Relaxed structures from a DFT study of 3C-SiC (F-43m) with Te on 0.926% of the C sites (4.5×10²⁰ cm⁻³); periodic array of neutral dopants, at the undoped r2SCAN lattice

They can include metastable forms, forms that only their symmetry keeps from distorting, and reference structures, such as a clean host or a free molecule. Many lattices were held, and may come from another functional.

A doped cell (107 C, 108 Si and 1 Te atoms), relaxed in r2SCAN on the undoped crystal's lattice:
216
Lattice="13.07 0 0 0 13.07 0 0 0 13.07" pbc="T T T"
Si 4.384 0.006 0.006
Si 8.704 0.005 0.005
Si 2.184 2.206 0.006
Si 6.544 2.185 0.004
Si 10.84 2.23 0.01
Si 4.364 4.366 0.004
Si 8.701 4.369 0.004
Si 13.065 4.366 0.005
Si 2.184 6.526 0.005
Si 6.547 6.523 0.004
Si 10.885 6.526 0.004
Si 4.408 8.662 0.01
Si 8.704 8.707 0.004
Si 13.064 8.686 0.006
Si 6.544 10.886 0.005
Si 10.864 10.886 0.006
Si 12.797 0.273 0.273
Si 2.452 10.618 0.273
C 5.454 1.094 1.094
C 9.787 1.098 1.098
C 3.272 3.276 1.094
C 7.623 3.274 1.094
C 11.972 3.283 1.098
C 1.089 5.446 1.093
C 5.452 5.445 1.094
C 9.796 5.447 1.094
C 3.276 7.609 1.098
C 7.625 7.618 1.094
C 11.976 7.616 1.094
C 5.461 9.794 1.098
C 9.794 9.798 1.094
C 7.624 11.981 1.093
C 1.093 1.151 1.151
C 1.086 9.74 1.151
C 3.33 11.984 1.151
C 11.919 11.977 1.151
Si 2.184 0.006 2.206
Si 6.544 0.004 2.185
Si 10.84 0.01 2.23
Si 4.359 2.181 2.181
Si 8.702 2.187 2.187
Si 13.06 2.23 2.23
Si 2.183 4.366 2.185
Si 6.537 4.358 2.183
Si 10.883 4.368 2.187
Si 4.366 6.524 2.187
Si 8.712 6.533 2.183
Si 13.066 6.526 2.185
Si 2.189 8.662 2.23
Si 6.546 8.704 2.187
Si 10.889 8.711 2.181
Si 4.408 10.881 2.23
Si 8.704 10.887 2.185
Si 13.064 10.886 2.206
C 3.272 1.094 3.276
C 7.623 1.094 3.274
C 11.972 1.098 3.283
C 1.093 3.292 3.292
C 5.447 3.268 3.268
C 9.799 3.271 3.271
C 3.272 5.445 3.274
C 7.624 5.446 3.27
C 11.976 5.447 3.274
C 1.085 7.6 3.292
C 5.45 7.62 3.271
C 9.802 7.623 3.268
C 3.276 9.794 3.283
C 7.625 9.798 3.274
C 11.976 9.798 3.276
C 1.089 11.981 3.274
C 5.47 11.985 3.292
C 9.778 11.977 3.292
Si 4.364 0.004 4.366
Si 8.701 0.004 4.369
Si 13.065 0.005 4.366
Si 2.183 2.185 4.366
Si 6.537 2.183 4.358
Si 10.883 2.187 4.368
Si 4.362 4.358 4.358
Si 8.71 4.36 4.36
Si 13.066 4.369 4.369
Si 2.182 6.523 4.369
Si 6.538 6.532 4.36
Si 10.887 6.533 4.358
Si 4.366 8.704 4.368
Si 8.712 8.708 4.358
Si 13.066 8.707 4.366
Si 2.184 10.886 4.366
Si 6.547 10.888 4.369
Si 10.885 10.887 4.366
C 1.089 1.093 5.446
C 5.452 1.094 5.445
C 9.796 1.094 5.447
C 3.272 3.274 5.445
C 7.624 3.27 5.446
C 11.976 3.274 5.447
C 1.089 5.446 5.446
C 5.449 5.446 5.446
C 9.8 5.446 5.446
C 3.272 7.618 5.447
C 7.624 7.621 5.446
C 11.976 7.618 5.445
C 1.089 9.799 5.446
C 5.452 9.798 5.447
C 9.796 9.798 5.445
C 3.271 11.981 5.446
C 7.624 11.981 5.446
C 11.977 11.981 5.446
Si 2.184 0.005 6.526
Si 6.547 0.004 6.523
Si 10.885 0.004 6.526
Si 4.366 2.187 6.524
Si 8.712 2.183 6.533
Si 13.066 2.185 6.526
Si 2.182 4.369 6.523
Si 6.538 4.36 6.532
Si 10.887 4.358 6.533
Si 4.362 6.533 6.533
Si 8.71 6.532 6.532
Si 13.066 6.523 6.523
Si 2.183 8.707 6.526
Si 6.537 8.708 6.533
Si 10.883 8.704 6.524
Si 4.364 10.887 6.526
Si 8.701 10.888 6.523
Si 13.065 10.886 6.526
C 3.276 1.098 7.609
C 7.625 1.094 7.618
C 11.976 1.094 7.616
C 1.085 3.292 7.6
C 5.45 3.271 7.62
C 9.802 3.268 7.623
C 3.272 5.447 7.618
C 7.624 5.446 7.621
C 11.976 5.445 7.618
C 1.093 7.6 7.6
C 5.447 7.623 7.623
C 9.799 7.62 7.62
C 3.272 9.798 7.616
C 7.623 9.798 7.618
C 11.972 9.794 7.609
C 1.089 11.981 7.618
C 5.47 11.977 7.6
C 9.778 11.985 7.6
Si 4.408 0.01 8.662
Si 8.704 0.004 8.707
Si 13.064 0.006 8.686
Si 2.189 2.23 8.662
Si 6.546 2.187 8.704
Si 10.889 2.181 8.711
Si 4.366 4.368 8.704
Si 8.712 4.358 8.708
Si 13.066 4.366 8.707
Si 2.183 6.526 8.707
Si 6.537 6.533 8.708
Si 10.883 6.524 8.704
Si 4.359 8.711 8.711
Si 8.702 8.704 8.704
Si 13.06 8.662 8.662
Si 2.184 10.886 8.686
Si 6.544 10.887 8.707
Si 10.84 10.881 8.662
C 1.086 1.151 9.74
C 1.093 9.74 9.74
C 3.33 11.977 9.74
C 11.919 11.984 9.74
C 5.461 1.098 9.794
C 9.794 1.094 9.798
C 3.276 3.283 9.794
C 7.625 3.274 9.798
C 11.976 3.276 9.798
C 1.089 5.446 9.799
C 5.452 5.447 9.798
C 9.796 5.445 9.798
C 3.272 7.616 9.798
C 7.623 7.618 9.798
C 11.972 7.609 9.794
C 5.454 9.798 9.798
C 9.787 9.794 9.794
C 7.624 11.981 9.799
Si 2.452 0.273 10.618
Si 12.797 10.618 10.618
Si 6.544 0.005 10.886
Si 10.864 0.006 10.886
Si 4.408 2.23 10.881
Si 8.704 2.185 10.887
Si 13.064 2.206 10.886
Si 2.184 4.366 10.886
Si 6.547 4.369 10.888
Si 10.885 4.366 10.887
Si 4.364 6.526 10.887
Si 8.701 6.523 10.888
Si 13.065 6.526 10.886
Si 2.184 8.686 10.886
Si 6.544 8.707 10.887
Si 10.84 8.662 10.881
Si 4.384 10.886 10.886
Si 8.704 10.886 10.886
C 7.624 1.093 11.981
C 3.33 1.151 11.984
C 11.919 1.151 11.977
C 1.089 3.274 11.981
C 5.47 3.292 11.985
C 9.778 3.292 11.977
C 3.271 5.446 11.981
C 7.624 5.446 11.981
C 11.977 5.446 11.981
C 1.089 7.618 11.981
C 5.47 7.6 11.977
C 9.778 7.6 11.985
C 3.33 9.74 11.977
C 11.919 9.74 11.984
C 7.624 9.799 11.981
Te 1.089 11.981 11.981
C 5.452 11.981 11.981
C 9.796 11.981 11.981
